Crystal record: BaSrLu2Se6 (Cm)

This crystal was derived from BaScTe3 (C2/m) by replacing 50% of the Ba by Sr in an ordered pattern, then replacing Te by Se, then replacing Sc by Lu.

We optimised the atoms and lattice with plane-wave r2SCAN in our DFT code, keeping the symmetry. We then ran the hybrid HSE06 (VASP) and the hybrid HSE12+SOC (our DFT code) on the result. For comparison we relaxed it with PBEsol (our DFT code).

Computing times, on virtual CPUs of a shared Intel Xeon server
Method | k-points | One run
r2SCAN (our DFT code) | 5×5×4 | 3.1 min on 2 CPUs
PBEsol (our DFT code) | 5×5×4 | 4 min on 1 CPU
r2SCAN+D3(BJ) (our DFT code) | 5×5×4 | 3.2 min on 1 CPU
TASK (VASP) | 5×5×4 | not given
HSE06 (VASP) | 3×3×2 | not given
HSE12+SOC (our DFT code) | 3×3×2 | 11 min on 6 CPUs
One run is the wall time to compute the 10-atom cell from scratch, at fixed geometry with those k-points, plus any analysis of its bands, orbitals and charges, which differs between methods.

HSE12 is a refit of the screened hybrid HSE06, with more exact exchange.

Monoclinic, Cm (No. 8), with a = 14.939 Å, b = 5.539 Å, c = 7.892 Å, β = 105.7°
Lu 2a (0.6534, 0, 0.898), 2a (0.3485, 0, 0.105)
Se 2a (0.8427, 0, 0.055), 2a (0.1606, 0, 0.945), 2a (0.6576, 0, 0.566), 2a (0.3491, 0, 0.443), 2a (0.5406, 0, 0.147), 2a (0.4553, 0, 0.831)
Sr 2a (0.8677, 0, 0.660)
Ba 2a (0.1245, 0, 0.350)

Ba has 6 Se at 3.22 to 3.39 Å; Sr has 6 Se at 3.02 to 3.24 Å; Lu has 6 Se at 2.64 to 3.02 Å.

Band gap (eV): r2SCAN gives 2.24, HSE06 gives 2.82, PBEsol gives 1.87, HSE12+SOC gives 3.07
Formation energy (eV/atom): r2SCAN gives −1.916, PBEsol gives −1.652
Volume per atom (Å³): r2SCAN gives 31.43, PBEsol gives 29.90
Mean static permittivity: r2SCAN gives 12.6, PBEsol gives 15.2
Bulk modulus (GPa): PBEsol gives 31
Harmonic-mean electron mass (m_e): PBEsol gives 1.052

In r2SCAN the gap is indirect; the valence edge is mainly Se p; the conduction edge is mainly Se p.

At 0 K, r2SCAN finds no imaginary vibration at the zone centre, though the machine-learned potential MACE-MPA-0+D3(BJ) finds a vibration that is very soft or unstable.